Na2HfBr2I4 (C2/m)

This crystal was derived from Tl2HfBr2I4 (C2/m) by replacing Tl by Na.

The geometry is from HSE06 (our DFT code, 420 eV cutoff) under symmetry constraints. Values from r2SCAN (our DFT code) and the machine-learned potential PET-OMat-S follow a separate relaxation.

Computing times, on virtual CPUs of a shared AMD EPYC server
Method | k-points | One run
HSE06 (our DFT code) | 3×3×3 | 75 s on 2 CPUs
r2SCAN (our DFT code) | 4×4×4 | 92 s on 1 CPU
LAK (VASP) | 4×4×4 | not given
PET-OMat-S | n/a | 1 s on 1 CPU
One run is the wall time to compute the 9-atom cell from scratch, at fixed geometry with those k-points, plus any analysis of its bands, orbitals and charges, which differs between methods. Semilocal runs correct the energies, forces and stresses of HSE06 (our DFT code) for a coarse k-mesh, and a single run's time leaves them out.

A machine-learned potential finds that this structure, once disturbed, distorts and gains at least 35 meV per atom. Spin-orbit coupling is left out of the properties listed below, though the crystal holds I. The formation energy's elemental references include the Br2 molecule and the I2 molecule.

Property | HSE06 | r2SCAN | PET-OMat-S
Band gap (eV) | 3.23 | 2.54 | n/a
Formation energy (eV/atom) | −1.408 | −1.506 | −1.331
Volume per atom (Å³) | 40.83 | 38.64 | 41.75
Harmonic-mean electron mass (m_e) | n/a | 1.284 | n/a
Highest TO phonon at Γ (cm⁻¹) | 192 | 191 | 186

In HSE06 the gap is indirect. TM in the program VASP has no result, as its relaxation didn't settle in 14 steps.

At 0 K, HSE06 finds no imaginary vibration at the zone centre, though PBEsol in our DFT code finds a vibration that is very soft or unstable.

The crystal is monoclinic (C2/m). Its primitive cell in POSCAR format:
Na2HfBr2I4
1.0
4.1604 -7.4199 0.4335
8.5011 -0.3076 0.4335
-4.3496 2.6546 5.6483
Br I Hf Na
2 4 1 2
Direct
0.2042 0.2042 0.389
0.7958 0.7958 0.611
0.314 0.8273 0.8435
0.686 0.1727 0.1565
0.1727 0.686 0.1565
0.8273 0.314 0.8435
0 0 0
0.2254 0.2254 0.7975
0.7746 0.7746 0.2025